Relaxed structures: Ag

In pure Ag, a fraction x of the Ag atoms was replaced by Fe. Every composition used one cell of 4 atoms, and the atoms and the lattice relaxed.

FeAg (P4/mmm), spin-polarized, relaxed in PBEsol (VASP):
{"group": "P4/mmm", "cell": {"a": 2.667, "c": 3.991}, "sites": [["Ag", "1d", 0.5, 0.5, 0.5], ["Fe", "1a", 0, 0, 0]]}

Fe3Ag (Pm-3m), spin-polarized, relaxed in PBE (GPAW):
{"group": "Pm-3m", "cell": {"a": 3.778}, "sites": [["Ag", "1b", 0.5, 0.5, 0.5], ["Fe", "3d", 0, 0, 0.5]]}

Fe (Fm-3m), relaxed in PBE (GPAW) (doubtful):
{"group": "Fm-3m", "cell": {"a": 3.463}, "sites": [["Fe", "4a", 0, 0, 0]]}
